Relaxed structures: Hf2ZrN

One point defect at a time was put into Hf2ZrN: N vacancy; Zr interstitial. The perfect cell has 32 atoms. Its lattice was held, and the atoms relaxed.

A neutral N vacancy in Hf2ZrN (Pnna), 32-atom cell, relaxed in r2SCAN:
{"group": "C2", "cell": {"a": 10.31, "b": 19.613, "c": 7.619, "beta": 132.58}, "sites": [["Hf", "4c", 0.0369, 0.4141, 0.3274], ["Hf", "4c", 0.0376, 0.9156, 0.3244], ["Hf", "4c", 0.04, 0.0858, 0.3263], ["Hf", "4c", 0.0401, 0.5856, 0.3263], ["Hf", "4c", 0.2071, 0.3356, 0.167], ["Hf", "4c", 0.2105, 0.6639, 0.1729], ["Hf", "4c", 0.2111, 0.1646, 0.1746], ["Hf", "4c", 0.2138, 0.8359, 0.1713], ["N", "2a", 0, 0.0861, 0], ["N", "2a", 0, 0.5846, 0], ["N", "2b", 0, 0.3355, 0.5], ["N", "4c", 0.2488, 0.4148, 0.9976], ["N", "4c", 0.2497, 0.6646, 0.4996], ["Zr", "4c", 0.0444, 0.7492, 0.3377], ["Zr", "4c", 0.048, 0.2501, 0.3455], ["Zr", "4c", 0.2025, 0.0003, 0.1553], ["Zr", "4c", 0.2041, 0.4993, 0.1562]]}

A neutral N vacancy in Hf2ZrN (Pnna), 32-atom cell, relaxed in PBEsol:
{"group": "C2", "cell": {"a": 10.236, "b": 19.379, "c": 7.563, "beta": 132.59}, "sites": [["Hf", "4c", 0.0366, 0.4144, 0.3278], ["Hf", "4c", 0.038, 0.9156, 0.3261], ["Hf", "4c", 0.0399, 0.5855, 0.3266], ["Hf", "4c", 0.0401, 0.0855, 0.3268], ["Hf", "4c", 0.2069, 0.3353, 0.1672], ["Hf", "4c", 0.2097, 0.6644, 0.1723], ["Hf", "4c", 0.2106, 0.1649, 0.174], ["Hf", "4c", 0.2132, 0.8355, 0.1707], ["N", "2a", 0, 0.0858, 0], ["N", "2a", 0, 0.5843, 0], ["N", "2b", 0, 0.335, 0.5], ["N", "4c", 0.2492, 0.4151, 0.9982], ["N", "4c", 0.2496, 0.6649, 0.4997], ["Zr", "4c", 0.044, 0.7496, 0.3381], ["Zr", "4c", 0.0479, 0.2501, 0.3454], ["Zr", "4c", 0.2022, 0, 0.1553], ["Zr", "4c", 0.2041, 0.4992, 0.1567]]}

A neutral Zr interstitial in Hf2ZrN (Pnna), 32-atom cell, relaxed in r2SCAN:
33
Lattice="-5.6107 5.1551 0 5.6107 5.1551 0 0 -5.1551 -9.8065" pbc="T T T"
Hf -0.241 -1.312 -9.391
N -4.313 -0.029 -9.018
N 1.45 -0.027 -9.031
Hf -2.415 1.177 -8.975
Hf 3.207 1.224 -8.993
Hf -0.539 3.81 -8.994
Zr -1.434 -1.366 -7.304
Zr 2.204 -1.366 -7.304
Zr 0.451 1.163 -7.347
Zr -5.16 1.259 -7.261
Zr 1.81 3.789 -7.304
Hf -2.404 1.199 -5.615
Hf 3.196 1.245 -5.633
N -4.161 2.45 -5.577
N 1.298 2.452 -5.59
Hf -0.539 3.768 -5.614
Hf -0.241 -1.42 -5.218
N -1.42 2.464 -4.08
Hf 2.357 3.764 -4.104
Hf 0.433 6.286 -4.055
Hf 0.422 1.242 -4.038
N 4.174 2.435 -4
Hf -3.217 3.756 -4.019
Zr -0.533 3.811 -2.459
Zr -2.282 1.211 -2.401
Zr -2.304 6.366 -2.401
Zr 5.077 3.766 -2.343
Hf 0.422 1.18 -0.764
Hf 2.394 3.822 -0.783
N -1.437 5.143 -0.801
Hf -3.254 3.813 -0.698
N 4.191 5.114 -0.722
Hf 0.433 6.447 -0.747

A neutral Zr interstitial in Hf2ZrN (Pnna), 32-atom cell, relaxed in PBEsol:
33
Lattice="-5.5679 5.1181 0 5.5679 5.1181 0 0 -5.1181 -9.6894" pbc="T T T"
Hf -0.23 -1.319 -9.29
N -4.28 -0.023 -8.907
N 1.44 -0.024 -8.911
Hf -2.397 1.165 -8.861
Hf 3.194 1.22 -8.877
Hf -0.542 3.787 -8.88
Zr -1.431 -1.357 -7.217
Zr 2.189 -1.357 -7.217
Zr 0.442 1.147 -7.25
Zr -5.126 1.258 -7.184
Zr 1.781 3.762 -7.217
Hf -2.374 1.185 -5.557
Hf 3.171 1.24 -5.572
Hf -0.542 3.736 -5.554
N -4.128 2.43 -5.522
N 1.288 2.429 -5.527
Hf -0.23 -1.394 -5.144
Hf 2.34 3.734 -4.054
Hf 0.419 1.234 -3.979
N -1.41 2.443 -4.019
Hf -3.19 3.727 -3.965
Hf 0.432 6.241 -4.011
N 4.147 2.413 -3.948
Zr -2.274 1.203 -2.372
Zr -0.529 3.79 -2.438
Zr -2.288 6.321 -2.372
Zr 5.039 3.733 -2.306
Hf 0.419 1.171 -0.766
Hf 2.377 3.797 -0.779
N -1.421 5.11 -0.797
Hf -3.228 3.79 -0.69
N 4.158 5.08 -0.725
Hf 0.432 6.4 -0.734
